Orthorhombic Sn2Zn2Se3Te from first principles

This crystal was built from Sn2Ge2Se3Te (Pmmm; itself made from GeSe by substitution) by replacing Ge by Zn.

How was it computed?
PBE: plane-wave DFT (VASP), gave the structure
PET-OMat-S: machine-learned potential, relaxed for itself

Computing times, on virtual CPUs of a shared server
Method | k-points | One run
PBE (VASP) | 9×7×5 | 3 min on 2 CPUs
PET-OMat-S | n/a | under 1 s on 1 CPU
One run is the wall time to compute the 8-atom cell from scratch, at fixed geometry with those k-points, plus any analysis of its bands, orbitals and charges, which differs between methods.

A machine-learned potential finds that this structure, once disturbed, distorts and gains at least 120 meV per atom. The density of states is a broadened average over interpolated bands, and can be 20% or more from the value at the Fermi level itself.

Where are the atoms?
{"space_group": "Pmmm (No. 47)", "abc_angstrom": [4.155, 5.731, 8.461], "angles": [90, 90, 90], "sites": [["Zn", "1a", 0, 0, 0], ["Zn", "1c", 0, 0, 0.5], ["Se", "1e", 0, 0.5, 0], ["Se", "2s", 0.5, 0, 0.2266], ["Sn", "2t", 0.5, 0.5, 0.2344], ["Te", "1g", 0, 0.5, 0.5]]}

What does the calculation predict?
Formation energy (eV/atom): PBE gives −0.284, PET-OMat-S gives −0.290
Volume per atom (Å³): PBE gives 25.18, PET-OMat-S gives 25.17
Density of states at E_F (states/eV per atom): PBE gives 0.25

It has no band gap in PBE.

What is known of its stability?
At 0 K, PET-OMat-S finds it unstable, with imaginary vibration at the zone centre (down to 87i cm⁻¹).